Relaxed structures: CrVO4

In CrVO4, every V atom was replaced by Nb or Ta. Each began in the structure of CrVO4, and the atoms and the lattice relaxed within its symmetry.

CrVO4 (Cmmm), spin-polarized, unstable to distortion according to a learned potential, relaxed in PBEsol (VASP):
{"group": "Cmmm", "cell": {"a": 6.292, "b": 6.354, "c": 2.847}, "sites": [["Cr", "2c", 0, 0.5, 0.5], ["O", "4g", 0.1994, 0.5, 0], ["O", "4j", 0, 0.1986, 0.5], ["V", "2a", 0, 0, 0]]}

CrNbO4 (Cmmm), spin-polarized, unstable to distortion according to a learned potential, relaxed in PBEsol (VASP):
{"group": "Cmmm", "cell": {"a": 6.449, "b": 6.547, "c": 3.022}, "sites": [["Cr", "2c", 0, 0.5, 0.5], ["Nb", "2a", 0, 0, 0], ["O", "4g", 0.1942, 0.5, 0], ["O", "4j", 0, 0.1991, 0.5]]}

CrTaO4 (Cmmm), held on the lattice of CrVO4, spin-polarized, relaxed in PBEsol (VASP):
{"group": "Cmmm", "cell": {"a": 6.292, "b": 6.354, "c": 2.847}, "sites": [["Cr", "2c", 0, 0.5, 0.5], ["O", "4g", 0.1945, 0.5, 0], ["O", "4j", 0, 0.208, 0.5], ["Ta", "2a", 0, 0, 0]]}
